Tetragonal La2ZrRuAs2O2 from first principles

La2ZrRuAs2O2 was derived from La2ZrIrAs2O2 (P-4m2) by replacing Ir by Ru.

Method
The geometry is from r2SCAN (VASP, 520 eV cutoff) under symmetry constraints. Single-point runs followed with the hybrid HSE06 (VASP). Values from PBEsol (VASP) and the machine-learned potential PET-OMat-S follow a separate relaxation.

Computing times, on virtual CPUs of a shared Intel Xeon server
Method | k-points | One run
r2SCAN (VASP) | 9×9×4 | not given
PBEsol (VASP) | 9×9×4 | not given
mBEEF (VASP) | 9×9×4 | not given
HSE06 (VASP) | 8×8×4 | not given
PET-OMat-S | n/a | under 1 s on 1 CPU
PBEsol+DMFT (w2dynamics) | 8×8×4 | 6 min on 8 CPUs
One run is the wall time to compute the 8-atom cell from scratch, at fixed geometry with those k-points, plus any analysis of its bands, orbitals and charges, which differs between methods. HSE06 (VASP) takes its exact exchange from every second k-point along each axis. DMFT's k-points and times are for primitive cells, which can have fewer atoms, and one run covers its bands and all the iterations of its loop.

HSE06 tends to make a metal's bands too wide and its moments too large, so a GGA is often nearer to measurement. The density of states is a broadened average over interpolated bands, and can be 20% or more from the value at the Fermi level itself.

Structure
data_La2ZrRuAs2O2
_symmetry_space_group_name_H-M 'P-4m2'
_symmetry_Int_Tables_number 115
_cell_length_a 4.065
_cell_length_b 4.065
_cell_length_c 9.433
_cell_angle_alpha 90
_cell_angle_beta 90
_cell_angle_gamma 90
loop_
_atom_site_label
_atom_site_fract_x
_atom_site_fract_y
_atom_site_fract_z
O1 0.5 0.5 0.5
O2 0 0 0.5
As1 0.5 0 0.1797
Zr1 0 0 0
La1 0 0.5 0.3701
Ru1 0.5 0.5 0

Properties
Property | Method and value
Formation energy (eV/atom) | r2SCAN gives −2.252, PBEsol gives −2.057
Volume per atom (Å³) | r2SCAN gives 19.48, PBEsol gives 18.82, PET-OMat-S gives 19.64
Bulk modulus (GPa) | PET-OMat-S gives 84
Density of states at E_F (states/eV per atom) | r2SCAN gives 0.31, HSE06 gives 0.20, PBEsol gives 0.32

It has no band gap in r2SCAN, and the states at the Fermi level are mainly Ru d. It has none in HSE06 either. Dynamical mean-field theory (PBEsol+DMFT in w2dynamics; U = 4.8 eV and J = 0.62 eV on Ru d; a static U of 2 eV on As p and 8 eV on O p; no 4f states) describes the paramagnet at 600 K. Such results depend on U and J, and some true Mott insulators stay metals. The paramagnet is a Fermi liquid. It has a mass enhancement of 1.2 and no large unscreened d moment.

Stability
At 0 K, PET-OMat-S finds no imaginary vibration in a supercell of 32 atoms.